Relaxed structures: Ba2LaTaO6

One point defect at a time was put into Ba2LaTaO6: O vacancy; Ba vacancy; Li interstitial. The perfect cell has 30 atoms. Its lattice was held, and the atoms relaxed.

A neutral O vacancy in Ba2LaTaO6 (R-3), 30-atom cell, relaxed in r2SCAN:
29
Lattice="-6.1562 0 0 3.0781 5.3314 0 0 0 -14.8059" pbc="T T T"
La 3.065 5.326 -14.793
Ba -3.092 1.782 -13.592
O -0.376 1.976 -13.522
O 1.539 4.051 -13.485
O -1.214 4.684 -13.475
Ta -0.017 3.546 -12.336
O 1.201 2.439 -11.198
O -1.596 3.024 -11.222
O 0.312 5.13 -11.152
Ba 3.063 5.317 -11.07
La -3.076 1.76 -9.865
Ba 0.035 3.491 -8.671
O -3.343 3.807 -8.616
O -1.251 1.098 -8.525
Ta -3.078 5.327 -7.389
O -1.792 4.255 -6.365
O 0.383 1.594 -6.24
O 1.53 4.861 -6.217
Ba -3.066 1.771 -6.115
La 0.011 3.553 -4.93
Ba -0.003 0.024 -3.702
O -3.449 0.22 -3.663
O -1.506 2.3 -3.588
O -4.271 2.929 -3.597
Ta -3.085 1.779 -2.462
O -1.88 0.636 -1.346
O -4.661 1.267 -1.343
O -2.726 3.343 -1.268
Ba -0.012 3.545 -1.185

A neutral O vacancy in Ba2LaTaO6 (R-3), 30-atom cell, relaxed in PBE:
29
Lattice="-6.1862 0 0 3.0931 5.3574 0 0 0 -14.8944" pbc="T T T"
La 3.084 5.354 -14.872
Ba -3.1 1.792 -13.676
O -0.389 1.985 -13.606
O 1.56 4.051 -13.577
O -1.202 4.722 -13.573
Ta -0.01 3.566 -12.41
O 1.2 2.443 -11.258
O -1.613 3.062 -11.296
O 0.333 5.165 -11.227
Ba -3.095 5.348 -11.105
La -3.072 1.773 -9.931
Ba 0.051 3.493 -8.724
O -3.367 3.827 -8.674
O -1.262 1.119 -8.579
Ta 3.081 5.342 -7.418
O -1.813 4.268 -6.398
O 0.388 1.599 -6.272
O 1.498 4.888 -6.281
Ba -3.093 1.766 -6.154
La 0.007 3.563 -4.952
Ba -0.003 0.023 -3.703
O -3.478 0.215 -3.687
O -1.502 2.294 -3.613
O -4.282 2.955 -3.632
Ta -3.1 1.787 -2.477
O -4.697 1.285 -1.357
O -1.894 0.632 -1.348
O -2.731 3.369 -1.283
Ba -0.012 3.564 -1.175

A neutral O vacancy in Ba2LaTaO6 (R-3), 30-atom cell, relaxed in r2SCAN+D3(BJ):
29
Lattice="-6.1412 0 0 3.0706 5.3184 0 0 0 -14.7497" pbc="T T T"
La 3.056 5.311 -14.739
Ba -3.091 1.779 -13.537
O -0.386 1.977 -13.484
O 1.527 4.046 -13.433
O -1.222 4.682 -13.408
Ta -0.026 3.533 -12.288
O 1.195 2.418 -11.164
O -1.6 3.001 -11.178
O 0.308 5.103 -11.089
Ba 3.047 5.297 -11.035
La -3.084 1.747 -9.82
Ba 0.027 3.485 -8.639
O -3.344 3.803 -8.593
O -1.257 1.101 -8.48
Ta -6.129 0.001 -7.37
O -1.762 4.241 -6.37
O 0.404 1.595 -6.216
O 1.554 4.859 -6.165
Ba -3.048 1.77 -6.094
La 0.018 3.549 -4.915
Ba -0.005 0.03 -3.693
O -3.451 0.231 -3.663
O -1.509 2.306 -3.584
O -4.27 2.935 -3.563
Ta -3.076 1.775 -2.453
O -1.865 0.62 -1.363
O -4.642 1.259 -1.327
O -2.707 3.323 -1.246
Ba -0.01 3.532 -1.186

A neutral Ba vacancy in Ba2LaTaO6 (R-3), 30-atom cell, spin-polarized, relaxed in r2SCAN:
29
Lattice="-6.1562 0 0 3.0781 5.3314 0 0 0 -14.8059" pbc="T T T"
Ba -3.078 1.777 -13.587
O -0.331 1.943 -13.498
O 1.561 4.073 -13.498
O -1.23 4.647 -13.498
Ta 0 3.554 -12.377
O 1.22 2.464 -11.211
O -1.554 3.043 -11.211
O 0.334 5.156 -11.211
Ba 0 0 -11.088
La -3.078 1.777 -9.858
Ba 0 3.554 -8.651
O -4.634 0.486 -8.63
O -1.182 1.075 -8.63
O -3.418 3.77 -8.63
Ta 0 0 -7.346
O 0.347 1.678 -6.399
O -1.798 4.192 -6.399
O 1.451 4.793 -6.399
Ba -3.078 1.777 -5.977
La 0 3.554 -4.882
O -3.269 0.195 -3.566
O -1.612 2.403 -3.566
O -4.353 2.734 -3.566
Ta -3.078 1.777 -2.378
O -1.986 0.642 -1.178
O -4.607 1.399 -1.178
O -2.641 3.29 -1.178
Ba 0 3.554 -1.222
La 0 0 -0.133

A neutral Ba vacancy in Ba2LaTaO6 (R-3), 30-atom cell, spin-polarized, relaxed in PBE:
29
Lattice="-6.1862 0 0 3.0931 5.3574 0 0 0 -14.8944" pbc="T T T"
Ba -3.093 1.786 -13.701
O -0.345 1.953 -13.584
O 1.574 4.082 -13.584
O -1.229 4.68 -13.584
Ta 0 3.572 -12.445
O 1.217 2.458 -11.28
O -1.573 3.074 -11.28
O 0.356 5.183 -11.28
Ba 0 0 -11.136
La -3.093 1.786 -9.92
O -4.644 0.475 -8.69
O -1.183 1.098 -8.69
Ba 0 3.572 -8.686
O -3.453 3.784 -8.69
Ta 0 0 -7.394
O 0.37 1.684 -6.437
O -1.819 4.195 -6.437
O 1.45 4.836 -6.437
Ba -3.093 1.786 -6.004
La 0 3.572 -4.9
O -3.272 0.174 -3.57
O -1.608 2.436 -3.57
O -4.399 2.747 -3.57
Ta -3.093 1.786 -2.436
O -1.992 0.65 -1.173
O -4.627 1.4 -1.173
O -2.66 3.307 -1.173
Ba 0 3.572 -1.245
La 0 0 -0.133

A neutral Ba vacancy in Ba2LaTaO6 (R-3), 30-atom cell, spin-polarized, relaxed in r2SCAN+D3(BJ):
29
Lattice="-6.1412 0 0 3.0706 5.3184 0 0 0 -14.7497" pbc="T T T"
Ba -3.071 1.773 -13.533
O -0.333 1.935 -13.447
O 1.561 4.063 -13.447
O -1.228 4.639 -13.447
Ta 0 3.546 -12.331
O 1.215 2.454 -11.164
O -1.553 3.039 -11.164
O 0.338 5.143 -11.164
Ba 0 0 -11.051
La -3.071 1.773 -9.819
O -4.62 0.477 -8.598
O -1.174 1.079 -8.598
Ba 0 3.546 -8.622
O -3.418 3.762 -8.598
Ta 0 0 -7.315
O 0.355 1.676 -6.373
O -1.797 4.173 -6.373
O 1.442 4.788 -6.373
Ba -3.071 1.773 -5.962
La 0 3.546 -4.862
O -3.28 0.191 -3.551
O -1.597 2.383 -3.551
O -4.336 2.744 -3.551
Ta -3.071 1.773 -2.375
O -1.987 0.635 -1.17
O -4.598 1.403 -1.17
O -2.627 3.28 -1.17
Ba 0 3.546 -1.22
La 0 0 -0.139

A neutral Li interstitial in Ba2LaTaO6 (R-3), 30-atom cell, relaxed in r2SCAN:
31
Lattice="-6.1562 0 0 3.0781 5.3314 0 0 0 -14.8059" pbc="T T T"
La 3.058 5.311 -14.796
Ba -3.097 1.749 -13.582
O -1.224 4.617 -13.559
O 1.541 4.003 -13.502
O -0.374 1.898 -13.426
Ta -0.037 3.56 -12.364
O 0.272 5.22 -11.265
Ba -0.1 0.036 -11.159
O -1.637 3.081 -11.195
O 1.138 2.53 -11.132
La -3.168 1.799 -9.864
O -4.806 0.437 -8.892
Ba -0.316 3.563 -8.905
O -1.398 1.016 -8.426
O -3.396 3.67 -8.36
Ta -6.053 0.123 -7.433
Li 1.638 3.341 -7.043
O 0.544 1.914 -6.604
O -1.533 4.593 -6.33
O 1.815 4.825 -6.027
Ba -2.913 1.485 -5.94
La -0.02 3.476 -4.826
O -1.513 2.134 -3.669
O -4.271 2.723 -3.693
Ba -3.056 5.2 -3.608
O -3.385 0.029 -3.484
Ta -3.096 1.724 -2.421
O -2.734 3.418 -1.425
O -4.657 1.296 -1.291
O -1.878 0.697 -1.235
Ba -0.014 3.544 -1.132

A neutral Li interstitial in Ba2LaTaO6 (R-3), 30-atom cell, relaxed in PBE:
31
Lattice="-6.1862 0 0 3.0931 5.3574 0 0 0 -14.8944" pbc="T T T"
La 3.073 5.334 -14.882
Ba -3.109 1.753 -13.662
O 1.558 4.012 -13.589
O -1.228 4.653 -13.64
O -0.391 1.903 -13.51
Ta -0.035 3.578 -12.437
O -1.649 3.106 -11.255
O 0.291 5.252 -11.332
Ba -0.098 0.041 -11.22
O 1.144 2.53 -11.199
La -3.186 1.812 -9.923
Ba -0.328 3.583 -8.968
O -4.817 0.444 -8.945
O -1.401 1.05 -8.474
O -3.421 3.707 -8.433
Ta -6.082 0.135 -7.48
Li 1.661 3.365 -7.088
O 0.563 1.933 -6.643
O -1.539 4.615 -6.367
O 1.824 4.857 -6.06
Ba -2.945 1.461 -5.954
La -0.026 3.483 -4.857
O -1.525 2.129 -3.71
O -4.301 2.742 -3.709
Ba -3.085 5.209 -3.625
O -3.42 0.019 -3.509
Ta -3.114 1.726 -2.433
O -2.728 3.433 -1.436
O -1.88 0.681 -1.253
O -4.681 1.308 -1.288
Ba -0.014 3.561 -1.123

A neutral Li interstitial in Ba2LaTaO6 (R-3), 30-atom cell, relaxed in r2SCAN+D3(BJ):
31
Lattice="-6.1412 0 0 3.0706 5.3184 0 0 0 -14.7497" pbc="T T T"
La 3.05 5.299 -14.743
Ba -3.089 1.745 -13.529
O 1.543 3.99 -13.45
O -1.218 4.61 -13.513
O -0.376 1.892 -13.376
Ta -0.037 3.552 -12.318
O -1.638 3.078 -11.155
O 0.274 5.21 -11.223
Ba -0.1 0.034 -11.117
O 1.131 2.521 -11.082
La -3.16 1.795 -9.827
O -4.792 0.431 -8.86
Ba -0.309 3.553 -8.868
O -1.396 1.018 -8.394
O -3.395 3.659 -8.33
Ta -6.04 0.121 -7.404
Li 1.632 3.331 -7.011
O 0.544 1.908 -6.576
O -1.533 4.575 -6.3
O 1.805 4.815 -6.002
Ba -2.902 1.488 -5.923
La -0.02 3.467 -4.806
O -1.501 2.119 -3.651
O -4.25 2.717 -3.692
Ba -3.043 5.189 -3.601
O -3.378 0.025 -3.467
Ta -3.088 1.72 -2.412
O -2.724 3.414 -1.423
O -4.654 1.302 -1.29
O -1.882 0.694 -1.218
Ba -0.016 3.537 -1.131
